Relaxed structures: HfTi3N4

One point defect at a time was put into HfTi3N4: N vacancy (site 2 of 3); Hf vacancy. The perfect cell has 32 atoms. Its lattice was held, and the atoms relaxed.

HfTi3N4 (Pmmm), relaxed in PBEsol (VASP):
{"group": "Pmmm", "cell": {"a": 3.036, "b": 4.297, "c": 6.067}, "sites": [["Hf", "1f", 0.5, 0.5, 0], ["N", "1b", 0.5, 0, 0], ["N", "1d", 0.5, 0, 0.5], ["N", "2r", 0, 0.5, 0.2575], ["Ti", "1h", 0.5, 0.5, 0.5], ["Ti", "2q", 0, 0, 0.262]]}

A neutral N vacancy (site 2 of 3) in HfTi3N4 (Pmmm), 32-atom cell, relaxed in PBEsol (VASP):
{"group": "Fmmm", "cell": {"a": 8.595, "b": 12.134, "c": 12.144}, "sites": [["Hf", "8d", 0.25, 0, 0.25], ["Hf", "8g", 0.2468, 0, 0], ["N", "4a", 0, 0, 0], ["N", "8c", 0, 0.25, 0.25], ["N", "8h", 0, 0.2488, 0.5], ["N", "8i", 0, 0, 0.2502], ["N", "32p", 0.2485, 0.1284, 0.375], ["Ti", "8e", 0.25, 0.25, 0], ["Ti", "8f", 0.25, 0.25, 0.25], ["Ti", "16m", 0, 0.1291, 0.124], ["Ti", "16m", 0, 0.135, 0.3694]]}

A neutral Hf vacancy in HfTi3N4 (Pmmm), 32-atom cell, relaxed in PBEsol (VASP):
{"group": "Fmmm", "cell": {"a": 8.595, "b": 12.134, "c": 12.144}, "sites": [["Hf", "4a", 0, 0, 0], ["Hf", "8i", 0, 0, 0.2568], ["N", "8d", 0.25, 0, 0.25], ["N", "8e", 0.25, 0.25, 0], ["N", "8f", 0.25, 0.25, 0.25], ["N", "8g", 0.2498, 0, 0], ["N", "16m", 0, 0.1278, 0.1257], ["N", "16m", 0, 0.1311, 0.3745], ["Ti", "8c", 0, 0.25, 0.25], ["Ti", "8h", 0, 0.2454, 0.5], ["Ti", "32p", 0.2419, 0.1276, 0.3793]]}
